Crystal record: SrAuSi2P3 (P21/m)

SrAuSi2P3 was built from BaCuSi2P3 (P21/m) by replacing Cu by Au, then replacing Ba by Sr.

The geometry is from HSE06 (420 eV cutoff) under symmetry constraints. Values from r2SCAN, the machine-learned potential SevenNet-0 and the hybrid HISS follow a separate relaxation.

Computing times, on virtual CPUs of a shared AMD EPYC server
Method | k-points | One run
HSE06 | 6×2×4 | 96 s on 2 CPUs
r2SCAN | 6×2×4 | 84 s on 1 CPU
HISS | 5×2×3 | 89 s on 2 CPUs
SevenNet-0 | n/a | under 1 s on 1 CPU
One run is the wall time to compute the 14-atom cell from scratch, at fixed geometry with those k-points, plus any analysis of its bands, orbitals and charges, which differs between methods. Semilocal runs correct the energies, forces and stresses of HISS for a coarse k-mesh, and a single run's time leaves them out.

The formation energy's elemental references include orthorhombic P. HISS is a doubly range-separated hybrid on PBE, with exact exchange only at middle range.

Monoclinic, P21/m (No. 11), with a = 4.666 Å, b = 10.402 Å, c = 6.768 Å, β = 107.7°
Si 4f (0.292, 0.0572, 0.519)
P 2e (0.509, 1/4, 0.613), 4f (0.880, 0.0355, 0.236)
Au 2e (0.745, 1/4, 0.320)
Sr 2e (0.123, 1/4, 0.952)

Property | Method and value
Band gap (eV) | HSE06 gives 1.19, r2SCAN gives 0.91, HISS gives 1.44
Formation energy (eV/atom) | HSE06 gives −0.484, r2SCAN gives −0.512, SevenNet-0 gives −0.483
Volume per atom (Å³) | HSE06 gives 22.36, r2SCAN gives 22.40, SevenNet-0 gives 23.02, HISS gives 22.30
Bulk modulus (GPa) | SevenNet-0 gives 36, HISS gives 46
Harmonic-mean electron mass (m_e) | r2SCAN gives 0.542, HISS gives 0.519
Harmonic-mean hole mass (m_e) | r2SCAN gives 0.39, HISS gives 0.37
Shear modulus (GPa) | SevenNet-0 gives 8, HISS gives 20
Debye temperature from elasticity (K) | SevenNet-0 gives 155, HISS gives 244

In HSE06 the gap is indirect. PBEsol in a DFT program disagrees on the band gap, giving 0.53 eV.

At 0 K, HSE06 finds no imaginary vibration at the zone centre, though SevenNet-0 finds a vibration that is very soft or unstable.